Relaxed structures: In4As3Sb

The amount of Sn in In4As3Sb was varied, by putting it in place of one As atom (site 2 of 2) in cells of 32 and 16 atoms. In each cell the atoms and the lattice relaxed.

Sn substituting for As (site 2 of 2) in In4As3Sb (Amm2), 8.33% Sn, relaxed in PBEsol (VASP):
{"group": "Imm2", "cell": {"a": 8.74, "b": 17.625, "c": 12.539}, "sites": [["As", "2b", 0, 0.5, 0.1255], ["As", "4d", 0, 0.2486, 0.1233], ["As", "8e", 0.2454, 0.3737, 0.8788], ["As", "8e", 0.249, 0.3732, 0.3705], ["In", "4c", 0.2405, 0.5, 0.2542], ["In", "4c", 0.2446, 0, 0.2646], ["In", "4d", 0, 0.1256, 0.4918], ["In", "4d", 0, 0.1284, 0.9932], ["In", "4d", 0, 0.3741, 0.0069], ["In", "4d", 0, 0.3751, 0.489], ["In", "8e", 0.2388, 0.2481, 0.2523], ["Sb", "2a", 0, 0, 0.6251], ["Sb", "2b", 0, 0.5, 0.6257], ["Sb", "4d", 0, 0.2512, 0.6254], ["Sn", "2a", 0, 0, 0.1207]]}

Sn substituting for As (site 2 of 2) in In4As3Sb (Amm2), 8.33% Sn, relaxed in PBE (CP2K):
{"group": "Imm2", "cell": {"a": 8.91, "b": 17.958, "c": 12.786}, "sites": [["As", "2b", 0, 0.5, 0.1255], ["As", "4d", 0, 0.2487, 0.1235], ["As", "8e", 0.2457, 0.3735, 0.8788], ["As", "8e", 0.249, 0.3733, 0.3705], ["In", "4c", 0.2403, 0.5, 0.2539], ["In", "4c", 0.2453, 0, 0.2652], ["In", "4d", 0, 0.1257, 0.4918], ["In", "4d", 0, 0.1285, 0.9933], ["In", "4d", 0, 0.374, 0.0068], ["In", "4d", 0, 0.375, 0.4886], ["In", "8e", 0.2389, 0.2484, 0.2522], ["Sb", "2a", 0, 0, 0.625], ["Sb", "2b", 0, 0.5, 0.6253], ["Sb", "4d", 0, 0.2512, 0.6252], ["Sn", "2a", 0, 0, 0.121]]}

Sn substituting for As (site 2 of 2) in In4As3Sb (Amm2), 16.7% Sn, relaxed in PBEsol (VASP):
16
Lattice="-8.8792 0 0 -4.4396 4.3617 -6.3172 4.4396 -4.3617 -6.3172" pbc="T T T"
In -8.821 0 -12.622
In -4.498 0 -12.622
Sb -6.659 0 -7.914
Sb -2.22 0 -7.872
In -8.869 0 -6.203
In -4.45 0 -6.203
As -4.451 -2.198 -4.729
As 0.011 -2.198 -4.729
As -8.868 2.198 -4.729
As -4.451 2.198 -4.729
In -2.22 -2.116 -3.307
In -2.22 2.116 -3.307
In -6.659 -2.102 -3.198
In -6.659 2.102 -3.198
As -6.659 0 -1.556
Sn -2.22 0 -1.525

Sn substituting for As (site 2 of 2) in In4As3Sb (Amm2), 16.7% Sn, relaxed in PBE (CP2K):
16
Lattice="-9.06 0 0 -4.53 4.4508 -6.4354 4.53 -4.4508 -6.4354" pbc="T T T"
In -9.001 0 -12.858
In -4.589 0 -12.858
Sb -6.795 0 -8.056
Sb -2.265 0 -8.019
In -9.052 0 -6.317
In -4.538 0 -6.317
As -4.541 -2.24 -4.818
As 0.011 -2.24 -4.818
As -9.049 2.24 -4.818
As -4.541 2.24 -4.818
In -2.265 -2.166 -3.374
In -2.265 2.166 -3.374
In -6.795 -2.143 -3.255
In -6.795 2.143 -3.255
As -6.795 0 -1.584
Sn -2.265 0 -1.556
